Relaxed structures: CuCdGaO3

In CuCdGaO3 at 8 GPa, every Ga atom was replaced by Al or Sc. Each began in the structure of CuCdGaO3, and the atoms and the lattice relaxed at 8 GPa within its symmetry.

CuCdAlO3 (P3m1), at 8 GPa, relaxed in r2SCAN (VASP):
{"group": "P3m1", "cell": {"a": 2.907, "c": 8.283}, "sites": [["Al", "1c", "2/3", "1/3", 0.6523], ["Cd", "1b", "1/3", "2/3", 0.0063], ["Cu", "1a", 0, 0, 0.3354], ["O", "1a", 0, 0, 0.7732], ["O", "1b", "1/3", "2/3", 0.5418], ["O", "1c", "2/3", "1/3", 0.191]]}

CuCdAlO3 (P3m1), at 8 GPa, relaxed in PBEsol (VASP):
{"group": "P3m1", "cell": {"a": 2.899, "c": 8.271}, "sites": [["Al", "1c", "2/3", "1/3", 0.6513], ["Cd", "1b", "1/3", "2/3", 0.0072], ["Cu", "1a", 0, 0, 0.3369], ["O", "1a", 0, 0, 0.7708], ["O", "1b", "1/3", "2/3", 0.5377], ["O", "1c", "2/3", "1/3", 0.1961]]}

CuCdScO3 (P3m1), at 8 GPa, relaxed in r2SCAN (VASP):
{"group": "P3m1", "cell": {"a": 3.209, "c": 7.507}, "sites": [["Cd", "1b", "1/3", "2/3", 0.0175], ["Cu", "1a", 0, 0, 0.3348], ["O", "1a", 0, 0, 0.7992], ["O", "1b", "1/3", "2/3", 0.5191], ["O", "1c", "2/3", "1/3", 0.1857], ["Sc", "1c", "2/3", "1/3", 0.6437]]}

CuCdScO3 (P3m1), at 8 GPa, relaxed in PBEsol (VASP):
{"group": "P3m1", "cell": {"a": 3.193, "c": 7.441}, "sites": [["Cd", "1b", "1/3", "2/3", 0.0174], ["Cu", "1a", 0, 0, 0.3378], ["O", "1a", 0, 0, 0.7965], ["O", "1b", "1/3", "2/3", 0.5158], ["O", "1c", "2/3", "1/3", 0.1903], ["Sc", "1c", "2/3", "1/3", 0.6423]]}
